RuSn5Pb3 (P-62m)

This crystal was derived from CoSn8 (P-62m) by replacing Co by Ru, then replacing 37.5% of the Sn by Pb in an ordered pattern.

How was it computed?
r2SCAN: meta-GGA DFT, gave the structure
HISS: hybrid DFT, relaxed for itself
PBEsol: plane-wave DFT, relaxed for itself
MACE-MPA-0: machine-learned potential, relaxed for itself

Computing times, on virtual CPUs of a shared AMD EPYC server
Method | k-points | One run
r2SCAN | 5×5×8 | 80 s on 1 CPU
PBEsol | 5×5×8 | 48 s on 1 CPU
r2SCAN+SOC | 5×5×8 | 83 s on 2 CPUs
HISS | 5×5×8 | 73 s on 8 CPUs
MACE-MPA-0 | n/a | under 1 s on 1 CPU
One run is the wall time to compute the 9-atom cell from scratch, at fixed geometry with those k-points, plus any analysis of its bands, orbitals and charges, which differs between methods.

HISS tends to make a metal's bands too wide and its moments too large, so a GGA is often nearer to measurement. HISS is a doubly range-separated hybrid on PBE, with exact exchange only at middle range. The density of states is a broadened average over interpolated bands, and can be 20% or more from the value at the Fermi level itself.

Where are the atoms?
{"space_group": "P-62m (No. 189)", "abc_angstrom": [8.004, 8.004, 4.304], "angles": [90, 90, 120], "sites": [["Ru", "1a", 0, 0, 0], ["Sn", "2d", 0.3333, 0.6667, 0.5], ["Pb", "3f", 0, 0.3654, 0], ["Sn", "3g", 0, 0.7709, 0.5]]}

What does the calculation predict?
Property | r2SCAN | HISS | PBEsol | MACE-MPA-0
Formation energy (eV/atom) | 0.054 | n/a | −0.023 | 0.017
Volume per atom (Å³) | 26.53 | 26.01 | 25.79 | 26.81
Bulk modulus (GPa) | 54 | n/a | 57 | 55
Density of states within 0.4 eV of E_F (states/eV per atom) | 0.54 | 0.44 | 0.57 | n/a
Shear modulus (GPa) | 11 | n/a | 12 | 14
Debye temperature from elasticity (K) | 125 | n/a | 129 | 137

It has no band gap in r2SCAN. It has none in HISS either.

What is known of its stability?
At 0 K, PBEsol finds no imaginary vibration at the zone centre. In r2SCAN it is unstable against its elements.